Relaxed structures: TiTaWRu

Films of TiTaWRu with (110) faces were cut to different thicknesses. Each has the bulk's composition, and bare surfaces. The in-plane lattice was held at the bulk's, and all atoms relaxed.

The (110) surface of TiTaWRu (P4mm), 4.4 Å film, relaxed in r2SCAN:
8
Lattice="6.3477 0 0 0 4.4521 0 0 0 15.2141" pbc="T T F"
Ta 3.154 2.226 6.545
W 4.758 0 6.568
Ti 0.01 2.226 6.555
Ru 1.568 0 6.663
Ru 1.568 2.226 8.551
W 4.758 2.226 8.646
Ti 0.01 0 8.659
Ta 3.154 0 8.669

The (110) surface of TiTaWRu (P4mm), 4.4 Å film, relaxed in PBEsol:
8
Lattice="6.3021 0 0 0 4.4272 0 0 0 15.2141" pbc="T T F"
Ta 3.131 2.214 6.544
W 4.731 0 6.583
Ti 0.01 2.214 6.554
Ru 1.552 0 6.673
Ru 1.552 2.214 8.541
W 4.731 2.214 8.632
Ti 0.01 0 8.66
Ta 3.131 0 8.67

The (110) surface of TiTaWRu (P4mm), 4.4 Å film, relaxed in r2SCAN+rVV10:
8
Lattice="6.3314 0 0 0 4.4403 0 0 0 15.2141" pbc="T T F"
Ti 0.011 2.22 6.55
Ta 3.145 2.22 6.541
W 4.747 0 6.57
Ru 1.564 0 6.663
Ru 1.564 2.22 8.551
W 4.747 2.22 8.644
Ti 0.011 0 8.664
Ta 3.145 0 8.673

The (110) surface of TiTaWRu (P4mm), 8.9 Å film, relaxed in r2SCAN:
16
Lattice="6.3477 0 0 0 4.4521 0 0 0 19.6423" pbc="T T F"
W 4.766 0 6.497
Ti 0.019 2.226 6.542
Ta 3.152 2.226 6.528
Ru 1.566 0 6.649
Ti -0.001 0 8.702
Ta 3.143 0 8.693
Ru 1.569 2.226 8.714
W 4.768 2.226 8.705
Ru 1.569 0 10.929
W 4.768 0 10.937
Ti -0.001 2.226 10.94
Ta 3.143 2.226 10.949
Ru 1.566 2.226 12.994
Ti 0.019 0 13.1
Ta 3.152 0 13.114
W 4.766 2.226 13.146

The (110) surface of TiTaWRu (P4mm), 8.9 Å film, relaxed in PBEsol:
16
Lattice="6.3021 0 0 0 4.4272 0 0 0 19.6423" pbc="T T F"
W 4.739 0 6.522
Ta 3.124 2.214 6.545
Ti 0.019 2.214 6.556
Ru 1.549 0 6.664
Ti 0 0 8.708
Ta 3.121 0 8.7
Ru 1.553 2.214 8.721
W 4.74 2.214 8.713
Ru 1.553 0 10.921
W 4.74 0 10.929
Ti 0 2.214 10.935
Ta 3.121 2.214 10.942
Ru 1.549 2.214 12.978
Ti 0.019 0 13.086
Ta 3.124 0 13.097
W 4.739 2.214 13.121

The (110) surface of TiTaWRu (P4mm), 8.9 Å film, relaxed in r2SCAN+rVV10:
16
Lattice="6.3314 0 0 0 4.4403 0 0 0 19.6423" pbc="T T F"
W 4.755 0 6.501
Ti 0.019 2.22 6.542
Ta 3.143 2.22 6.531
Ru 1.561 0 6.652
Ti 0 0 8.706
Ta 3.136 0 8.697
Ru 1.564 2.22 8.717
W 4.756 2.22 8.707
Ru 1.564 0 10.925
W 4.756 0 10.936
Ti 0 2.22 10.937
Ta 3.136 2.22 10.946
Ru 1.561 2.22 12.99
Ti 0.019 0 13.101
Ta 3.143 0 13.112
W 4.755 2.22 13.141

The (110) surface of TiTaWRu (P4mm), 13.3 Å film, relaxed in r2SCAN:
24
Lattice="6.3477 0 0 0 4.4521 0 0 0 24.0705" pbc="T T F"
W 4.769 0 6.486
Ti 0.021 2.226 6.525
Ta 3.156 2.226 6.521
Ru 1.568 0 6.631
Ta 3.147 0 8.688
Ti 6.346 0 8.694
Ru 1.567 2.226 8.703
W 4.771 2.226 8.681
Ru 1.565 0 10.927
W 4.771 0 10.915
Ti 0.003 2.226 10.93
Ta 3.138 2.226 10.931
Ti 0.003 0 13.141
Ta 3.138 0 13.139
Ru 1.565 2.226 13.144
W 4.771 2.226 13.156
Ru 1.567 0 15.368
W 4.771 0 15.39
Ta 3.147 2.226 15.383
Ti 6.346 2.226 15.377
Ru 1.568 2.226 17.44
Ti 0.021 0 17.545
Ta 3.156 0 17.55
W 4.769 2.226 17.585

The (110) surface of TiTaWRu (P4mm), 13.3 Å film, relaxed in PBEsol:
24
Lattice="6.3021 0 0 0 4.4272 0 0 0 24.0705" pbc="T T F"
W 4.74 0 6.529
Ta 3.128 2.214 6.55
Ti 0.019 2.214 6.551
Ru 1.551 0 6.666
Ta 3.125 0 8.709
Ti 6.3 0 8.712
Ru 1.55 2.214 8.721
W 4.743 2.214 8.699
Ru 1.548 0 10.932
W 4.745 0 10.921
Ti 0.004 2.214 10.936
Ta 3.117 2.214 10.937
Ti 0.004 0 13.135
Ta 3.117 0 13.133
Ru 1.548 2.214 13.139
W 4.745 2.214 13.149
Ru 1.55 0 15.349
W 4.743 0 15.371
Ta 3.125 2.214 15.362
Ti 6.3 2.214 15.359
Ru 1.551 2.214 17.405
Ti 0.019 0 17.52
Ta 3.128 0 17.521
W 4.74 2.214 17.542

The (110) surface of TiTaWRu (P4mm), 13.3 Å film, relaxed in r2SCAN+rVV10:
24
Lattice="6.3314 0 0 0 4.4403 0 0 0 24.0705" pbc="T T F"
W 4.757 0 6.496
Ti 0.02 2.22 6.53
Ta 3.146 2.22 6.528
Ru 1.563 0 6.642
Ta 3.139 0 8.697
Ti 6.331 0 8.702
Ru 1.562 2.22 8.713
W 4.759 2.22 8.688
Ru 1.56 0 10.93
W 4.76 0 10.918
Ti 0.004 2.22 10.932
Ta 3.131 2.22 10.933
Ti 0.004 0 13.139
Ta 3.131 0 13.137
Ru 1.56 2.22 13.141
W 4.76 2.22 13.153
Ru 1.562 0 15.358
W 4.759 0 15.383
Ta 3.139 2.22 15.374
Ti 6.331 2.22 15.368
Ru 1.563 2.22 17.429
Ti 0.02 0 17.54
Ta 3.146 0 17.543
W 4.757 2.22 17.575

The (110) surface of TiTaWRu (P4mm), 17.7 Å film, relaxed in r2SCAN:
32
Lattice="6.3477 0 0 0 4.4521 0 0 0 28.4987" pbc="T T F"
W 4.773 0 6.467
Ti 0.024 2.226 6.514
Ta 3.157 2.226 6.51
Ru 1.571 0 6.616
Ti 0 0 8.678
Ta 3.148 0 8.676
Ru 1.568 2.226 8.691
W 4.772 2.226 8.669
Ru 1.565 0 10.911
W 4.773 0 10.9
Ti 0.004 2.226 10.911
Ta 3.137 2.226 10.918
Ta 3.139 0 13.134
Ti 6.345 0 13.131
Ru 1.563 2.226 13.133
W 4.773 2.226 13.132
Ru 1.563 0 15.365
W 4.773 0 15.366
Ta 3.139 2.226 15.364
Ti 6.345 2.226 15.368
Ti 0.004 0 17.587
Ta 3.137 0 17.581
Ru 1.565 2.226 17.588
W 4.773 2.226 17.599
Ru 1.568 0 19.808
W 4.772 0 19.83
Ti 0 2.226 19.821
Ta 3.148 2.226 19.822
Ru 1.571 2.226 21.883
Ti 0.024 0 21.984
Ta 3.157 0 21.989
W 4.773 2.226 22.032

The (110) surface of TiTaWRu (P4mm), 17.7 Å film, relaxed in PBEsol:
32
Lattice="6.3021 0 0 0 4.4272 0 0 0 28.4987" pbc="T T F"
W 4.744 0 6.519
Ti 0.022 2.214 6.551
Ta 3.128 2.214 6.551
Ru 1.553 0 6.662
Ta 3.127 0 8.709
Ti 6.301 0 8.708
Ru 1.551 2.214 8.724
W 4.744 2.214 8.698
Ru 1.548 0 10.929
W 4.745 0 10.917
Ti 0.005 2.214 10.929
Ta 3.116 2.214 10.936
Ta 3.119 0 13.14
Ti 6.3 0 13.136
Ru 1.546 2.214 13.141
W 4.746 2.214 13.138
Ru 1.546 0 15.358
W 4.746 0 15.361
Ta 3.119 2.214 15.358
Ti 6.3 2.214 15.362
Ti 0.005 0 17.57
Ta 3.116 0 17.562
Ru 1.548 2.214 17.57
W 4.745 2.214 17.582
Ru 1.551 0 19.775
W 4.744 0 19.8
Ta 3.127 2.214 19.79
Ti 6.301 2.214 19.79
Ru 1.553 2.214 21.837
Ti 0.022 0 21.948
Ta 3.128 0 21.948
W 4.744 2.214 21.979

The (110) surface of TiTaWRu (P4mm), 17.7 Å film, relaxed in r2SCAN+rVV10:
32
Lattice="6.3314 0 0 0 4.4403 0 0 0 28.4987" pbc="T T F"
W 4.761 0 6.483
Ti 0.023 2.22 6.526
Ta 3.147 2.22 6.524
Ru 1.565 0 6.633
Ti 0.001 0 8.693
Ta 3.14 0 8.691
Ru 1.563 2.22 8.707
W 4.76 2.22 8.682
Ru 1.56 0 10.92
W 4.762 0 10.909
Ti 0.005 2.22 10.92
Ta 3.13 2.22 10.926
Ta 3.131 0 13.137
Ti 6.331 0 13.134
Ru 1.558 2.22 13.137
W 4.762 2.22 13.135
Ru 1.558 0 15.362
W 4.762 0 15.363
Ta 3.131 2.22 15.361
Ti 6.331 2.22 15.365
Ti 0.005 0 17.579
Ta 3.13 0 17.573
Ru 1.56 2.22 17.579
W 4.762 2.22 17.59
Ru 1.563 0 19.792
W 4.76 0 19.817
Ti 0.001 2.22 19.806
Ta 3.14 2.22 19.808
Ru 1.565 2.22 21.865
Ti 0.023 0 21.973
Ta 3.147 0 21.975
W 4.761 2.22 22.015
